Relaxed structures: Ni2ZrGe2

Films of Ni2ZrGe2 with (100) faces were cut to different thicknesses. Each has the bulk's composition, and bare surfaces. Indices refer to the conventional cell of the ordered crystal (P4/nmm). The in-plane lattice was held at the bulk's, and all atoms relaxed.

Ni2ZrGe2 (P4/nmm), relaxed in r2SCAN+rVV10:
{"group": "P4/nmm", "origin": 2, "cell": {"a": 3.828, "c": 9.871}, "sites": [["Ge", "2b", 0.25, 0.75, 0.5], ["Ge", "2c", 0.25, 0.25, 0.1351], ["Ni", "2a", 0.25, 0.75, 0], ["Ni", "2c", 0.25, 0.25, 0.3638], ["Zr", "2c", 0.25, 0.25, 0.7605]]}

The (100) surface of Ni2ZrGe2 (P4/nmm), 3.8 Å film, relaxed in r2SCAN:
10
Lattice="3.841 0 0 0 9.8884 0 0 0 14.9101" pbc="T T F"
Ge 0 4.704 6.088
Ni 1.921 5.966 6.439
Ge 1.921 8.388 6.391
Ni 0 9.468 6.939
Zr 1.921 2.9 7.006
Zr 0 6.988 7.904
Ni 1.921 0.42 7.971
Ge 0 1.501 8.52
Ni 0 3.923 8.471
Ge 1.921 5.185 8.822

The (100) surface of Ni2ZrGe2 (P4/nmm), 3.8 Å film, relaxed in PBEsol:
10
Lattice="3.824 0 0 0 9.8462 0 0 0 14.9101" pbc="T T F"
Ge 0 4.661 6.109
Ni 1.912 5.942 6.426
Ge 1.912 8.36 6.365
Ni 0 9.454 6.919
Zr 1.912 2.864 7.032
Zr 0 6.982 7.878
Ni 1.912 0.392 7.991
Ge 0 1.486 8.545
Ni 0 3.904 8.484
Ge 1.912 5.185 8.801

The (100) surface of Ni2ZrGe2 (P4/nmm), 3.8 Å film, relaxed in r2SCAN+rVV10:
10
Lattice="3.8288 0 0 0 9.8652 0 0 0 14.9101" pbc="T T F"
Ge 0 4.685 6.097
Ni 1.914 5.956 6.435
Ge 1.914 8.377 6.373
Ni 0 9.467 6.922
Zr 1.914 2.877 7.011
Zr 0 6.988 7.899
Ni 1.914 0.398 7.988
Ge 0 1.488 8.537
Ni 0 3.909 8.475
Ge 1.914 5.18 8.813

The (100) surface of Ni2ZrGe2 (P4/nmm), 5.7 Å film, relaxed in r2SCAN:
15
Lattice="3.841 0 0 0 9.8884 0 0 0 16.8202" pbc="T T F"
Ge 0 4.755 6.062
Ni 1.921 6.092 6.373
Ge 1.921 8.449 6.534
Zr 1.921 2.769 6.729
Ni 0 9.688 6.892
Ni 1.921 0.064 8.41
Ge 0 1.572 8.41
Ni 0 3.926 8.41
Ge 1.921 5.118 8.41
Zr 0 7.321 8.41
Ni 0 9.688 9.928
Zr 1.921 2.769 10.091
Ge 1.921 8.449 10.286
Ni 1.921 6.092 10.447
Ge 0 4.755 10.758

The (100) surface of Ni2ZrGe2 (P4/nmm), 5.7 Å film, relaxed in PBEsol:
15
Lattice="3.824 0 0 0 9.8462 0 0 0 16.8202" pbc="T T F"
Ge 0 4.735 6.088
Ni 1.912 6.077 6.372
Ge 1.912 8.417 6.531
Zr 1.912 2.734 6.743
Ni 0 9.67 6.876
Ni 1.912 0.054 8.41
Ge 0 1.562 8.41
Ni 0 3.896 8.41
Ge 1.912 5.098 8.41
Zr 0 7.285 8.41
Ni 0 9.67 9.944
Zr 1.912 2.734 10.077
Ge 1.912 8.417 10.289
Ni 1.912 6.077 10.448
Ge 0 4.735 10.732

The (100) surface of Ni2ZrGe2 (P4/nmm), 5.7 Å film, relaxed in r2SCAN+rVV10:
15
Lattice="3.8288 0 0 0 9.8652 0 0 0 16.8202" pbc="T T F"
Ge 0 4.743 6.072
Ni 1.914 6.083 6.377
Ge 1.914 8.434 6.526
Zr 1.914 2.746 6.728
Ni 0 9.683 6.876
Ni 1.914 0.049 8.41
Ge 0 1.563 8.41
Ni 0 3.908 8.41
Ge 1.914 5.104 8.41
Zr 0 7.315 8.41
Ni 0 9.683 9.944
Zr 1.914 2.746 10.092
Ge 1.914 8.434 10.295
Ni 1.914 6.083 10.443
Ge 0 4.743 10.749

The (100) surface of Ni2ZrGe2 (P4/nmm), 7.6 Å film, relaxed in r2SCAN:
20
Lattice="3.841 0 0 0 9.8884 0 0 0 18.7303" pbc="T T F"
Ge 0 4.667 6.144
Ni 1.921 6.069 6.333
Ge 1.921 8.468 6.465
Zr 1.921 2.584 6.814
Ni 0 9.684 6.789
Zr 0 7.321 8.242
Ge 1.921 4.978 8.319
Ni 0 3.695 8.448
Ni 1.921 9.876 8.405
Ge 0 1.396 8.47
Ni 0 0.013 10.325
Ni 1.921 6.194 10.283
Ge 1.921 8.493 10.26
Ge 0 4.91 10.411
Zr 1.921 2.568 10.489
Ni 1.921 0.204 11.941
Zr 0 7.304 11.916
Ge 0 1.421 12.265
Ni 0 3.819 12.397
Ge 1.921 5.222 12.587

The (100) surface of Ni2ZrGe2 (P4/nmm), 7.6 Å film, relaxed in PBEsol:
20
Lattice="3.824 0 0 0 9.8462 0 0 0 18.7303" pbc="T T F"
Ge 0 4.657 6.177
Ni 1.912 6.08 6.338
Ge 1.912 8.458 6.47
Zr 1.912 2.547 6.833
Ni 0 9.7 6.777
Ge 1.912 4.958 8.31
Zr 0 7.309 8.252
Ni 1.912 0 8.409
Ge 0 1.397 8.497
Ni 0 3.675 8.464
Ge 1.912 8.449 10.233
Ni 0 0 10.322
Ni 1.912 6.171 10.266
Ge 0 4.888 10.421
Zr 1.912 2.537 10.478
Zr 0 7.299 11.897
Ni 1.912 0.147 11.953
Ge 0 1.388 12.26
Ni 0 3.766 12.392
Ge 1.912 5.189 12.554

The (100) surface of Ni2ZrGe2 (P4/nmm), 7.6 Å film, relaxed in r2SCAN+rVV10:
20
Lattice="3.8288 0 0 0 9.8652 0 0 0 18.7303" pbc="T T F"
Ge 0 4.66 6.158
Ni 1.914 6.07 6.337
Ge 1.914 8.463 6.466
Zr 1.914 2.565 6.814
Ni 0 9.689 6.785
Zr 0 7.313 8.247
Ge 1.914 4.967 8.316
Ni 1.914 9.855 8.409
Ge 0 1.396 8.481
Ni 0 3.686 8.454
Ge 1.914 8.469 10.249
Ni 0 0.01 10.321
Ni 1.914 6.18 10.276
Ge 0 4.898 10.414
Zr 1.914 2.552 10.483
Ni 1.914 0.176 11.945
Zr 0 7.3 11.916
Ge 0 1.402 12.264
Ni 0 3.795 12.394
Ge 1.914 5.205 12.573
